Orthorhombic Eu2SmAl11 from first principles

The starting structure is that of Sm3Al11 (Immm), with the Sm on one of its sites replaced by Eu.

VASP relaxed the atoms and the lattice in PBE+U, with PBE PAW potentials (Al, Sm_3, Eu), a 520 eV cutoff, Gaussian smearing of 0.1 eV, U = 6 eV on Eu f and 3×3×3 k-points along the computed cell's own vectors. The spins are collinear and spin–orbit coupling is left out, so no moment has an orbital part. An atom's moment is the part within a sphere round it, so the atoms' moments needn't add up to the cell's. In a test, a search of spin orders like the one below ended with antiparallel spins for three in four known antiferromagnets, and with parallel ones for seven in eight ferromagnets.

Computing times, on virtual CPUs of a shared Intel Xeon server
Method | k-points | Work | Runs | Total CPU time
PBE+U (VASP) | 3×3×3 | 1 cell of 28 atoms, relaxed | 9 | 16 h
A total includes any relaxation, mostly from another method's geometry, and further runs for band edges, spin states, other properties or references, whose cells and meshes can differ.

The 4f electrons of Sm are frozen in the core, as in Sm³⁺, so no computed moment includes theirs. By Hund's rules the free ion has 0.71 μB, from spin and orbit together, and a crystal's field can lower that. The PBE+U formation energy is against the pure elements, each relaxed by the same method, and has no fitted corrections. In a test on known compounds, such values lay typically 0.05 eV per atom from measured enthalpies, and over 0.18 in one case of ten. It doesn't show whether the crystal is stable against other compounds.

The crystal is orthorhombic (Immm). Its 28-atom cell in fractional coordinates:
a, b, c = 8.492, 8.492, 8.863 Å; α, β, γ = 74.87°, 105.13°, 80.9°
Al 0.5 0.5 0.25
Al 0.2915 0.7085 0.3957
Al 0.7085 0.2915 0.1043
Al 0.9688 0.7086 0.315
Al 0.0312 0.2914 0.185
Al 0.7086 0.9688 0.185
Al 0.2914 0.0312 0.315
Al 0.8627 0.4122 0.3626
Al 0.1373 0.5878 0.1374
Al 0.4122 0.8627 0.1374
Al 0.5878 0.1373 0.3626
Al 0.5 0.5 0.75
Al 0.2915 0.7085 0.8957
Al 0.7085 0.2915 0.6043
Al 0.9688 0.7086 0.815
Al 0.0312 0.2914 0.685
Al 0.7086 0.9688 0.685
Al 0.2914 0.0312 0.815
Al 0.8627 0.4122 0.8626
Al 0.1373 0.5878 0.6374
Al 0.4122 0.8627 0.6374
Al 0.5878 0.1373 0.8626
Sm 0 0 0
Sm 0 0 0.5
Eu 0.3125 0.3125 0
Eu 0.6875 0.6875 0
Eu 0.3125 0.3125 0.5
Eu 0.6875 0.6875 0.5

Spin moments in μB, without the 4f electrons of Sm, in the same order of atoms:
PBE+U: 0.00 0.00 0.00 0.00 0.00 0.00 0.00 0.00 0.00 0.00 0.00 0.00 0.00 0.00 0.00 0.00 0.00 0.00 0.00 0.00 0.00 0.00 0.00 0.00 6.70 −6.70 −6.70 6.70

Net spin moment of the 28-atom cell, without the 4f electrons of Sm: PBE+U gives 0.00 μB
Formation energy: PBE+U gives −0.288 eV/atom
Volume: PBE+U gives 20.63 Å³ per atom

In PBE+U the state given has antiparallel spins that cancel, and no gap or one of under 0.1 eV. Its spins started with sizes of 7 μB on Eu. The cell was doubled to hold this order. The crystal was first relaxed from a start with parallel spins, and two other patterns of signs were then tried at that geometry. The lower lay 2 meV per atom of Eu below the first state, so it was relaxed in its turn and is the one given. The first had parallel spins, with a net moment of 28.09 μB for this cell. So small a difference leaves the true order open. The relaxation kept the symmetry of the atoms and their starting spins. Any distortions of under 0.02 Å were then averaged out.